Relaxed structures: SnSi3O8

Biaxial strain was applied to SnSi3O8 in the (001) plane. Positive strain is tensile. Indices refer to the conventional cell of the ordered crystal (C2). The atoms and the rest of the lattice relaxed, so that the only stress is the imposed one.

SnSi3O8 (C2), -1.2% biaxial strain in the (001) plane, relaxed in PBEsol (VASP):
{"group": "C2", "cell": {"a": 7.132, "b": 7.095, "c": 7.238, "beta": 90.32}, "sites": [["O", "4c", 0.0406, 0.8259, 0.2682], ["O", "4c", 0.0712, 0.1868, 0.1725], ["O", "4c", 0.1675, 0.4492, 0.9276], ["O", "4c", 0.2115, 0.5331, 0.5637], ["Si", "2a", 0, 0.3146, 0], ["Si", "4c", 0.1865, 0.0001, 0.2359], ["Sn", "2b", 0, 0.6951, 0.5]]}

SnSi3O8 (C2), -2.4% biaxial strain in the (001) plane, relaxed in PBEsol (VASP):
{"group": "C2", "cell": {"a": 7.046, "b": 7.009, "c": 7.246, "beta": 90.25}, "sites": [["O", "4c", 0.0366, 0.8219, 0.2657], ["O", "4c", 0.0644, 0.1897, 0.1758], ["O", "4c", 0.1723, 0.454, 0.9326], ["O", "4c", 0.2138, 0.5285, 0.5646], ["Si", "2a", 0, 0.3184, 0], ["Si", "4c", 0.1825, 0.0001, 0.2347], ["Sn", "2b", 0, 0.693, 0.5]]}

SnSi3O8 (C2), -3.6% biaxial strain in the (001) plane, relaxed in PBEsol (VASP):
{"group": "C2", "cell": {"a": 6.959, "b": 6.922, "c": 7.252, "beta": 90.18}, "sites": [["O", "4c", 0.0324, 0.818, 0.2633], ["O", "4c", 0.058, 0.1927, 0.1786], ["O", "4c", 0.1769, 0.4586, 0.9369], ["O", "4c", 0.2163, 0.524, 0.5652], ["Si", "2a", 0, 0.3221, 0], ["Si", "4c", 0.1786, 0.0001, 0.2337], ["Sn", "2b", 0, 0.691, 0.5]]}

SnSi3O8 (C2), -3.6% biaxial strain in the (001) plane, other dimensions held, relaxed in PBEsol (VASP):
{"group": "C2", "cell": {"a": 6.959, "b": 6.922, "c": 7.238, "beta": 90.39}, "sites": [["O", "4c", 0.0322, 0.8179, 0.2627], ["O", "4c", 0.0582, 0.1929, 0.1789], ["O", "4c", 0.1769, 0.4588, 0.937], ["O", "4c", 0.2161, 0.5235, 0.5646], ["Si", "2a", 0, 0.3226, 0], ["Si", "4c", 0.1785, 0.9999, 0.2336], ["Sn", "2b", 0, 0.6912, 0.5]]}
